Relaxed structures: ReSSe

Biaxial strain was applied to ReSSe in the (0001) plane. Positive strain is tensile. Indices refer to the conventional cell of the ordered crystal (P-3m1). The atoms and the rest of the lattice relaxed, so that the only stress is the imposed one.

ReSSe (P-3m1), relaxed in r2SCAN+D3(BJ) (VASP):
{"group": "P-3m1", "cell": {"a": 3.215, "c": 12.543}, "sites": [["Re", "2c", 0, 0, 0.263], ["S", "2d", "1/3", "2/3", 0.379], ["Se", "2d", "1/3", "2/3", 0.1221]]}

ReSSe (P-3m1), relaxed in PBE+D3(BJ) (VASP):
{"group": "P-3m1", "cell": {"a": 3.145, "c": 12.554}, "sites": [["Re", "2c", 0, 0, 0.2643], ["S", "2d", "1/3", "2/3", 0.3837], ["Se", "2d", "1/3", "2/3", 0.1166]]}

ReSSe (P-3m1), +1% biaxial strain in the (0001) plane, relaxed in r2SCAN+D3(BJ) (VASP):
{"group": "P-3m1", "cell": {"a": 3.248, "c": 12.418}, "sites": [["Re", "2c", 0, 0, 0.2634], ["S", "2d", "1/3", "2/3", 0.3793], ["Se", "2d", "1/3", "2/3", 0.1234]]}

ReSSe (P-3m1), +1% biaxial strain in the (0001) plane, relaxed in PBE+D3(BJ) (VASP):
{"group": "P-3m1", "cell": {"a": 3.176, "c": 12.406}, "sites": [["Re", "2c", 0, 0, 0.2645], ["S", "2d", "1/3", "2/3", 0.3836], ["Se", "2d", "1/3", "2/3", 0.117]]}

ReSSe (P-3m1), +2% biaxial strain in the (0001) plane, relaxed in r2SCAN+D3(BJ) (VASP):
{"group": "P-3m1", "cell": {"a": 3.28, "c": 12.31}, "sites": [["Re", "2c", 0, 0, 0.2641], ["S", "2d", "1/3", "2/3", 0.3796], ["Se", "2d", "1/3", "2/3", 0.1258]]}

ReSSe (P-3m1), +2% biaxial strain in the (0001) plane, relaxed in PBE+D3(BJ) (VASP):
{"group": "P-3m1", "cell": {"a": 3.208, "c": 12.264}, "sites": [["Re", "2c", 0, 0, 0.2649], ["S", "2d", "1/3", "2/3", 0.3839], ["Se", "2d", "1/3", "2/3", 0.1177]]}

ReSSe (P-3m1), +3% biaxial strain in the (0001) plane, relaxed in r2SCAN+D3(BJ) (VASP):
{"group": "P-3m1", "cell": {"a": 3.312, "c": 12.201}, "sites": [["Re", "2c", 0, 0, 0.2647], ["S", "2d", "1/3", "2/3", 0.38], ["Se", "2d", "1/3", "2/3", 0.1291]]}

ReSSe (P-3m1), +3% biaxial strain in the (0001) plane, relaxed in PBE+D3(BJ) (VASP):
{"group": "P-3m1", "cell": {"a": 3.239, "c": 12.132}, "sites": [["Re", "2c", 0, 0, 0.2654], ["S", "2d", "1/3", "2/3", 0.3843], ["Se", "2d", "1/3", "2/3", 0.1185]]}

ReSSe (P-3m1), +3% biaxial strain in the (0001) plane, other dimensions held, relaxed in r2SCAN+D3(BJ) (VASP):
{"group": "P-3m1", "cell": {"a": 3.312, "c": 12.545}, "sites": [["Re", "2c", 0, 0, 0.2633], ["S", "2d", "1/3", "2/3", 0.3758], ["Se", "2d", "1/3", "2/3", 0.1312]]}

ReSSe (P-3m1), +3% biaxial strain in the (0001) plane, other dimensions held, relaxed in PBE+D3(BJ) (VASP):
{"group": "P-3m1", "cell": {"a": 3.239, "c": 12.557}, "sites": [["Re", "2c", 0, 0, 0.2616], ["S", "2d", "1/3", "2/3", 0.3771], ["Se", "2d", "1/3", "2/3", 0.1192]]}
